Relaxed structures: Ir

Biaxial strain was applied to pure Ir in the (0001) plane. Positive strain is tensile. The atoms and the rest of the lattice relaxed, so that the only stress is the imposed one.

Ir (P63/mmc), -1% biaxial strain in the (0001) plane, relaxed in PBE (VASP):
{"group": "P6_3/mmc", "cell": {"a": 2.722, "c": 4.497}, "sites": [["Ir", "2c", "1/3", "2/3", 0.25]]}

Ir (P63/mmc), -2% biaxial strain in the (0001) plane, relaxed in PBE (VASP):
{"group": "P6_3/mmc", "cell": {"a": 2.694, "c": 4.535}, "sites": [["Ir", "2c", "1/3", "2/3", 0.25]]}

Ir (P63/mmc), -3% biaxial strain in the (0001) plane, relaxed in PBE (VASP):
{"group": "P6_3/mmc", "cell": {"a": 2.667, "c": 4.569}, "sites": [["Ir", "2c", "1/3", "2/3", 0.25]]}

Ir (P63/mmc), -3% biaxial strain in the (0001) plane, other dimensions held, relaxed in PBE (VASP):
{"group": "P6_3/mmc", "cell": {"a": 2.667, "c": 4.456}, "sites": [["Ir", "2c", "1/3", "2/3", 0.25]]}
